Relaxed structures: PbO

A uniaxial stress strained a sheet of PbO in its plane, at right angles to a shortest lattice vector. Positive strain is tensile. The atoms and the rest of the lattice relaxed, so that the only stress is the imposed one.

A sheet of PbO, relaxed in PBE (ABINIT):
4
Lattice="0 4.0656 0 -4.0656 0 0 0 0 15.376" pbc="T T F"
Pb -2.033 0 6.495
O 0 0 7.688
O -2.033 2.033 7.688
Pb 0 2.033 8.88

A sheet of PbO, +1.5% uniaxial strain in its plane, at right angles to a shortest lattice vector, relaxed in PBE (ABINIT):
4
Lattice="0 4.0053 0 -4.1265 0 0 0 0 15.376" pbc="T T F"
Pb -2.063 0 6.496
O 0 0 7.654
O -2.063 2.003 7.722
Pb 0 2.003 8.88

A sheet of PbO, +3% uniaxial strain in its plane, at right angles to a shortest lattice vector, relaxed in PBE (ABINIT):
4
Lattice="0 3.9461 0 -4.1874 0 0 0 0 15.376" pbc="T T F"
Pb -2.094 0 6.498
O 0 0 7.621
O -2.094 1.973 7.755
Pb 0 1.973 8.878

A sheet of PbO, +6% uniaxial strain in its plane, at right angles to a shortest lattice vector, relaxed in PBE (ABINIT):
4
Lattice="0 3.8435 0 -4.3094 0 0 0 0 15.376" pbc="T T F"
Pb -2.155 0 6.507
O 0 0 7.56
O -2.155 1.922 7.816
Pb 0 1.922 8.869

A sheet of PbO, +6% uniaxial strain in its plane, at right angles to a shortest lattice vector, other dimensions held, relaxed in PBE (ABINIT):
4
Lattice="0 4.0655 0 -4.3094 0 0 0 0 15.376" pbc="T T F"
Pb -2.155 0 6.549
O 0 0 7.621
O -2.155 2.033 7.755
Pb 0 2.033 8.827
